Mg15Eu6Cd8C (Fm-3m)

The starting structure is that of Mg23Sm6C (Fm-3m), with Sm replaced by Eu, and the Mg on one of its sites replaced by Cd.

VASP relaxed the atoms and the lattice in PBE+U, with PBE PAW potentials (C, Mg, Cd, Eu), a 520 eV cutoff, Gaussian smearing of 0.1 eV, U = 6 eV on Eu f and 3×3×3 k-points along the computed cell's own vectors. The spins are collinear and spin–orbit coupling is left out, so no moment has an orbital part. An atom's moment is the part within a sphere round it, so the atoms' moments needn't add up to the cell's. In a test, a search of spin orders like the one below ended with antiparallel spins for three in four known antiferromagnets, and with parallel ones for seven in eight ferromagnets.

Computing times, on virtual CPUs of a shared server
Method | k-points | Work | Runs | Total CPU time
PBE+U (VASP) | 3×3×3 | 1 cell of 30 atoms, relaxed | 5 | 20 h
A total includes any relaxation, mostly from another method's geometry, and further runs for band edges, spin states, other properties or references, whose cells and meshes can differ.

The PBE+U formation energy is against the pure elements, each relaxed by the same method, and has no fitted corrections. In a test on known compounds, such values lay typically 0.05 eV per atom from measured enthalpies, and over 0.18 in one case of ten. It doesn't show whether the crystal is stable against other compounds.

The crystal is cubic (Fm-3m). Its 30-atom cell in extended XYZ format, in Å:
30
Lattice="0 7.27 7.27 7.27 0 7.27 7.27 7.27 0" pbc="T T T"
C 0 0 0
Mg 9.802 9.802 12.008
Mg 9.802 12.008 9.802
Mg 12.008 9.802 9.802
Mg 12.008 12.008 12.008
Mg 4.738 4.738 2.532
Mg 4.738 2.532 4.738
Mg 2.532 4.738 4.738
Mg 2.532 2.532 2.532
Mg 3.635 3.635 0
Mg 3.635 7.27 3.635
Mg 7.27 3.635 3.635
Mg 3.635 3.635 7.27
Mg 3.635 0 3.635
Mg 0 3.635 3.635
Mg 7.27 7.27 7.27
Cd 5.505 5.505 9.035
Cd 5.505 9.035 5.505
Cd 9.035 5.505 5.505
Cd 9.035 9.035 9.035
Cd 9.035 9.035 5.505
Cd 9.035 5.505 9.035
Cd 5.505 9.035 9.035
Cd 5.505 5.505 5.505
Eu 7.27 7.27 11.821
Eu 7.27 2.719 7.27
Eu 2.719 7.27 7.27
Eu 7.27 7.27 2.719
Eu 7.27 11.821 7.27
Eu 11.821 7.27 7.27

Spin moments in μB, in the same order of atoms:
PBE+U: −0.15 0.01 0.01 0.01 0.01 0.01 0.01 0.01 0.01 0.00 0.00 0.00 0.00 0.00 0.00 −0.01 0.00 0.00 0.00 0.00 0.00 0.00 0.00 0.00 6.74 6.74 6.74 6.74 6.74 6.74

Net spin moment of the 30-atom cell: PBE+U gives 43.50 μB
Formation energy: PBE+U gives −0.090 eV/atom
Volume: PBE+U gives 25.62 Å³ per atom

In PBE+U the state given has parallel spins, and no gap or one of under 0.1 eV. Its spins started with sizes of 7 μB on Eu. The crystal was first relaxed from a start with parallel spins, and two other patterns of signs were then tried at that geometry. The first state is the one given. The nearest other had antiparallel spins that don't cancel, with a net moment of 28.92 μB for this cell, and lay 1 meV per atom of Eu above it. So small a difference leaves the true order open. The relaxation kept the symmetry of the atoms and their starting spins. Any distortions of under 0.02 Å were then averaged out.